Relaxed structures: Rh3Cu3S8

The amount of P in Rh3Cu3S8 was varied, by putting it in place of one S atom (next to 1 Cu and 3 Rh) in cells of 56 and 14 atoms. In each cell the atoms and the lattice relaxed.

Rh3Cu3S8 (R-3m), relaxed in r2SCAN+D3(BJ)-ATM:
{"group": "R-3m", "cell": {"a": 6.912, "c": 16.845}, "sites": [["Cu", "3a", 0, 0, 0], ["Cu", "6c", 0, 0, 0.3762], ["Rh", "9d", 0, 0.5, 0.5], ["S", "6c", 0, 0, 0.241], ["S", "18h", 0.0226, 0.5113, 0.7531]]}

Rh3Cu3S8 (R-3m), relaxed in HSE06:
{"group": "R-3m", "cell": {"a": 6.895, "c": 17.181}, "sites": [["Cu", "3a", 0, 0, 0], ["Cu", "6c", 0, 0, 0.3739], ["Rh", "9d", 0, 0.5, 0.5], ["S", "6c", 0, 0, 0.2396], ["S", "18h", 0.029, 0.5145, 0.7544]]}

P substituting for S (next to 1 Cu and 3 Rh) in Rh3Cu3S8 (R-3m), 3.12% P, relaxed in r2SCAN:
{"group": "R3m", "cell": {"a": 13.775, "c": 17.108}, "sites": [["Cu", "3a", 0, 0, 0.0053], ["Cu", "3a", 0, 0, 0.3777], ["Cu", "3a", 0, 0, 0.6171], ["Cu", "9b", 0.167, 0.334, 0.9593], ["Cu", "9b", 0.1677, 0.3353, 0.7062], ["Cu", "9b", 0.1682, 0.3364, 0.3334], ["P", "3a", 0, 0, 0.7455], ["Rh", "9b", 0.0833, 0.1666, 0.1701], ["Rh", "9b", 0.1493, 0.0746, 0.8321], ["Rh", "18c", 0.0023, 0.255, 0.4989], ["S", "3a", 0, 0, 0.2437], ["S", "9b", 0.0008, 0.5004, 0.7604], ["S", "9b", 0.0772, 0.1545, 0.919], ["S", "9b", 0.0908, 0.1817, 0.4194], ["S", "9b", 0.1559, 0.0779, 0.0898], ["S", "9b", 0.1692, 0.3383, 0.5718], ["S", "9b", 0.1807, 0.0903, 0.5758], ["S", "18c", 0.0111, 0.2563, 0.2481], ["S", "18c", 0.0929, 0.417, 0.4196]]}

P substituting for S (next to 1 Cu and 3 Rh) in Rh3Cu3S8 (R-3m), 3.12% P, relaxed in PBEsol:
{"group": "R3m", "cell": {"a": 13.644, "c": 16.967}, "sites": [["Cu", "3a", 0, 0, 0.0062], ["Cu", "3a", 0, 0, 0.3781], ["Cu", "3a", 0, 0, 0.6142], ["Cu", "9b", 0.167, 0.334, 0.9602], ["Cu", "9b", 0.1678, 0.3356, 0.7053], ["Cu", "9b", 0.1684, 0.3369, 0.3334], ["P", "3a", 0, 0, 0.7429], ["Rh", "9b", 0.0833, 0.1665, 0.1706], ["Rh", "9b", 0.1473, 0.0736, 0.8324], ["Rh", "18c", 0.0026, 0.256, 0.4985], ["S", "3a", 0, 0, 0.2442], ["S", "9b", 0.0009, 0.5005, 0.7608], ["S", "9b", 0.0771, 0.1543, 0.9203], ["S", "9b", 0.0911, 0.1822, 0.4193], ["S", "9b", 0.1561, 0.078, 0.0902], ["S", "9b", 0.1702, 0.3404, 0.5709], ["S", "9b", 0.1815, 0.0907, 0.575], ["S", "18c", 0.0112, 0.2566, 0.2485], ["S", "18c", 0.094, 0.4182, 0.4194]]}

P substituting for S (next to 1 Cu and 3 Rh) in Rh3Cu3S8 (R-3m), 3.12% P, relaxed in r2SCAN+D3(BJ)-ATM:
{"group": "R3m", "cell": {"a": 13.72, "c": 17.051}, "sites": [["Cu", "3a", 0, 0, 0.0056], ["Cu", "3a", 0, 0, 0.3779], ["Cu", "3a", 0, 0, 0.6165], ["Cu", "9b", 0.167, 0.334, 0.9596], ["Cu", "9b", 0.1678, 0.3355, 0.7058], ["Cu", "9b", 0.1683, 0.3366, 0.3334], ["P", "3a", 0, 0, 0.7447], ["Rh", "9b", 0.0832, 0.1665, 0.1703], ["Rh", "9b", 0.1486, 0.0743, 0.8323], ["Rh", "18c", 0.0024, 0.2553, 0.4987], ["S", "3a", 0, 0, 0.2442], ["S", "9b", 0.0009, 0.5005, 0.7602], ["S", "9b", 0.0773, 0.1547, 0.9196], ["S", "9b", 0.0908, 0.1816, 0.4191], ["S", "9b", 0.1562, 0.0781, 0.0897], ["S", "9b", 0.1695, 0.3391, 0.5718], ["S", "9b", 0.1806, 0.0903, 0.5757], ["S", "18c", 0.0109, 0.2562, 0.2484], ["S", "18c", 0.0931, 0.4176, 0.4193]]}

P substituting for S (next to 1 Cu and 3 Rh) in Rh3Cu3S8 (R-3m), 3.12% P, relaxed in HSE06:
{"group": "R3m", "cell": {"a": 13.715, "c": 17.252}, "sites": [["Cu", "3a", 0, 0, 0.0069], ["Cu", "3a", 0, 0, 0.3762], ["Cu", "3a", 0, 0, 0.6167], ["Cu", "9b", 0.1681, 0.3363, 0.9615], ["Cu", "9b", 0.1685, 0.3371, 0.7047], ["Cu", "9b", 0.1686, 0.3373, 0.3329], ["P", "3a", 0, 0, 0.7443], ["Rh", "9b", 0.0836, 0.1672, 0.1702], ["Rh", "9b", 0.1465, 0.0733, 0.8341], ["Rh", "18c", 0.0034, 0.2565, 0.4983], ["S", "3a", 0, 0, 0.2426], ["S", "9b", 0.0005, 0.5003, 0.7621], ["S", "9b", 0.0764, 0.1528, 0.9201], ["S", "9b", 0.0926, 0.1852, 0.4196], ["S", "9b", 0.1535, 0.0768, 0.0916], ["S", "9b", 0.1713, 0.3426, 0.5693], ["S", "9b", 0.1839, 0.092, 0.574], ["S", "18c", 0.0129, 0.2571, 0.2467], ["S", "18c", 0.096, 0.4189, 0.4205]]}

P substituting for S (next to 1 Cu and 3 Rh) in Rh3Cu3S8 (R-3m), 12.5% P, relaxed in r2SCAN:
14
Lattice="3.4724 2.0048 5.6148 -3.4724 2.0048 5.6148 0 -4.0096 5.6148" pbc="T T T"
Cu 0 0 0.043
Rh 0 -2.017 2.843
Rh -1.747 1.009 2.843
Rh 1.747 1.009 2.843
P 0 0 3.97
Cu 0 0 6.314
S 0 -2.127 7.094
S -1.842 1.063 7.094
S 1.842 1.063 7.094
S -1.867 -1.078 9.791
S 1.867 -1.078 9.791
S 0 2.156 9.791
Cu 0 0 10.466
S 0 0 12.669

P substituting for S (next to 1 Cu and 3 Rh) in Rh3Cu3S8 (R-3m), 12.5% P, relaxed in PBEsol:
14
Lattice="3.4398 1.986 5.5692 -3.4398 1.986 5.5692 0 -3.9719 5.5692" pbc="T T T"
Cu 0 0 0.046
P 0 0 3.951
Cu 0 0 6.266
S 0 -2.108 7.039
S -1.825 1.054 7.039
S 1.825 1.054 7.039
S -1.851 -1.069 9.714
S 1.851 -1.069 9.714
S 0 2.137 9.714
Cu 0 0 10.375
S 0 0 12.567
Rh -1.701 -0.982 13.947
Rh 1.701 -0.982 13.947
Rh 0 1.964 13.947

P substituting for S (next to 1 Cu and 3 Rh) in Rh3Cu3S8 (R-3m), 12.5% P, relaxed in r2SCAN+D3(BJ)-ATM:
14
Lattice="3.4597 1.9975 5.5927 -3.4597 1.9975 5.5927 0 -3.995 5.5927" pbc="T T T"
Cu 0 0 0.044
Rh 0 -2.011 2.831
Rh -1.742 1.005 2.831
Rh 1.742 1.005 2.831
P 0 0 3.961
Cu 0 0 6.288
S 0 -2.115 7.062
S -1.832 1.058 7.062
S 1.832 1.058 7.062
S -1.857 -1.072 9.756
S 1.857 -1.072 9.756
S 0 2.145 9.756
Cu 0 0 10.423
S 0 0 12.616

P substituting for S (next to 1 Cu and 3 Rh) in Rh3Cu3S8 (R-3m), 12.5% P, relaxed in HSE06:
14
Lattice="3.5036 2.0228 5.5617 -3.5036 2.0228 5.5617 0 -4.0456 5.5617" pbc="T T T"
Cu 0 0 0.037
Rh 0 -2.044 2.82
Rh -1.77 1.022 2.82
Rh 1.77 1.022 2.82
P 0 0 3.807
Cu 0 0 6.344
S 0 -2.177 7.044
S -1.885 1.088 7.044
S 1.885 1.088 7.044
S -1.911 -1.103 9.684
S 1.911 -1.103 9.684
S 0 2.206 9.684
Cu 0 0 10.346
S 0 0 12.586
